Crystal record: CsBeP (P63/mmc)

CsBeP was modelled from KBeP (P63/mmc) by replacing K by Cs.

We optimised the atoms and lattice with plane-wave r2SCAN in VASP, keeping the symmetry. We then ran the hybrid HSE06 (Quantum ESPRESSO) on the result.

Computing times, on virtual CPUs of a shared Intel Xeon server
Method | k-points | One run
r2SCAN (VASP) | 8×8×3 | not given
LMBJ (VASP) | 8×8×3 | not given
TPSS (Quantum ESPRESSO) | 8×8×3 | 3 min on 1 CPU
HSE06 (Quantum ESPRESSO) | 4×4×2 | 2.7 min on 2 CPUs
sX-LDA (VASP) | 4×4×2 | not given
One run is the wall time to compute the 6-atom cell from scratch, at fixed geometry with those k-points, plus any analysis of its bands, orbitals and charges, which differs between methods.

The formation energy's elemental references include orthorhombic P. For the thermal conductivity, force constants were fitted to randomly displaced supercells, with k-meshes of their own, for the phonons' Boltzmann equation with three-phonon, four-phonon and isotope scattering. The crystal is perfect, ordered and at its 0 K volume, and conduction and scattering by electrons are left out. With r2SCAN or PBEsol, half of about 90 measured crystals came within a fifth and nine in ten within a factor of 2, not counting the softest and most anharmonic, for which no value is given. Where no program gave Born charges under r2SCAN, PBEsol's were used, which in eleven tests changed a value by up to 4%. A learned potential lacks long-range dipole forces, and is typically 10 to 25% from DFT.

Method | Band gap (eV) | Formation energy (eV/atom) | Volume per atom (Å³) | Mean lattice thermal conductivity at 300 K (W/(m K))
r2SCAN | 0.66 | −0.458 | 24.38 | 12.2
HSE06 | 1.07 | n/a | n/a | n/a

In r2SCAN the gap is indirect; the valence edge is mainly P p; the conduction edge is mainly Cs d and Be p. Local-orbital PBEsol in the program GPAW disagrees on the band gap, giving 0.17 eV. The machine-learned potential PET-OMAD-S disagrees on the mean lattice thermal conductivity at 300 K, giving 17.3 W/(m K).

At 0 K, r2SCAN finds no imaginary vibration at the zone centre.

The crystal is hexagonal (P63/mmc). Its primitive cell in extended XYZ format, in Å:
6
Lattice="3.7852 0 0 -1.8926 3.2781 0 0 0 11.7888" pbc="T T T"
Be 0 2.185 2.947
Be 1.893 1.093 8.842
P 0 2.185 8.842
P 1.893 1.093 2.947
Cs 0 0 0
Cs 0 0 5.894